Computed properties of MnNiCo6 (P4/mmm)

MnNiCo6 was derived from MnFeCo6 (P4/mmm; itself made from Ni3Fe by substitution) by replacing Fe by Ni.

How was it computed?
The geometry is from LDA (VASP, 500 eV cutoff) under symmetry constraints. Values from the machine-learned potential MACE-MPA-0 follow a separate relaxation.

Computing times, on virtual CPUs of a shared server
Method | k-points | One run
LDA (VASP) | 10×10×5 | 6.2 min on 12 CPUs
MACE-MPA-0 | n/a | under 1 s on 1 CPU
One run is the wall time to compute the 8-atom cell from scratch, at fixed geometry with those k-points, plus any analysis of its bands, orbitals and charges, which differs between methods.

The formation energy's elemental references include antiferromagnetic fcc Mn. The spins were started parallel, and another order may lie lower. The k-mesh alone can make changes of about 3% in the density of states, so its trend here is hardly resolved.

Where are the atoms?
data_MnNiCo6
_symmetry_space_group_name_H-M 'P4/mmm'
_symmetry_Int_Tables_number 123
_cell_length_a 3.406
_cell_length_b 3.406
_cell_length_c 6.807
_cell_angle_alpha 90
_cell_angle_beta 90
_cell_angle_gamma 90
loop_
_atom_site_label
_atom_site_fract_x
_atom_site_fract_y
_atom_site_fract_z
Mn1 0 0 0
Ni1 0 0 0.5
Co1 0.5 0.5 0
Co2 0 0.5 0.2481
Co3 0.5 0.5 0.5

What does the calculation predict?
Formation energy (eV/atom): MACE-MPA-0 gives 0.032
Volume per atom (Å³): MACE-MPA-0 gives 11.10
Bulk modulus (GPa): MACE-MPA-0 gives 165

What is known of its stability?
At 0 K, MACE-MPA-0 finds no imaginary vibration in a supercell of 32 atoms.